Computed properties of Fe4Co2PdNi3 (Amm2)

Fe4Co2PdNi3 was derived from Fe4Co2PtNi3 (Amm2; itself made from NiFe by substitution) by replacing Pt by Pd.

How was it computed?
VASP relaxed the cell in r2SCAN, with PBE PAW potentials (Fe, Co, Ni, Pd), a 450 eV cutoff, Gaussian smearing of 0.1 eV. A copy was also relaxed with PBEsol (VASP) and the machine-learned potential PET-OMat-S.

Computing times, on virtual CPUs of a shared Intel Xeon server
Method | k-points | One run
r2SCAN (VASP) | 10×9×9 | not given
r2SCAN (GPAW) | 10×9×9 | 1.9 h on 8 CPUs
PBEsol (VASP) | 10×9×9 | not given
PET-OMat-S | n/a | under 1 s on 1 CPU
One run is the wall time to compute the 10-atom cell from scratch, at fixed geometry with those k-points, plus any analysis of its bands, orbitals and charges, which differs between methods.

r2SCAN tends to overstate a metal's moments. The spins were started parallel, and another order may lie lower.

Where are the atoms?
The crystal is orthorhombic (Amm2). Its primitive cell in extended XYZ format, in Å:
10
Lattice="-3.501 0 0 0 3.6675 0 0 -1.8338 -9.0414" pbc="T T T"
Fe 0 1.834 -8.996
Fe 0 1.834 -1.78
Fe 0 1.834 -5.464
Fe 0 0 -7.26
Co -1.75 0 -1.75
Co -1.75 1.834 -3.619
Ni -1.75 0 -8.997
Ni -1.75 0 -5.501
Ni -1.75 1.834 -7.243
Pd 0 0 -3.639

What does the calculation predict?
Property | Method and value
Formation energy (eV/atom) | r2SCAN gives −0.057, PBEsol gives −0.003, PET-OMat-S gives −0.011
Spin moment per atom (μB) | r2SCAN gives 1.75, PBEsol gives 1.59
Volume per atom (Å³) | r2SCAN gives 11.61, PBEsol gives 11.19, PET-OMat-S gives 11.67
Bulk modulus (GPa) | PET-OMat-S gives 158

It has no band gap in r2SCAN, and the states at the Fermi level are mainly Fe d, Co d and Ni d. The force field EAM has no result, as it relaxes the crystal to another structure.

What is known of its stability?
At 0 K, PET-OMat-S finds no imaginary vibration in a supercell of 40 atoms.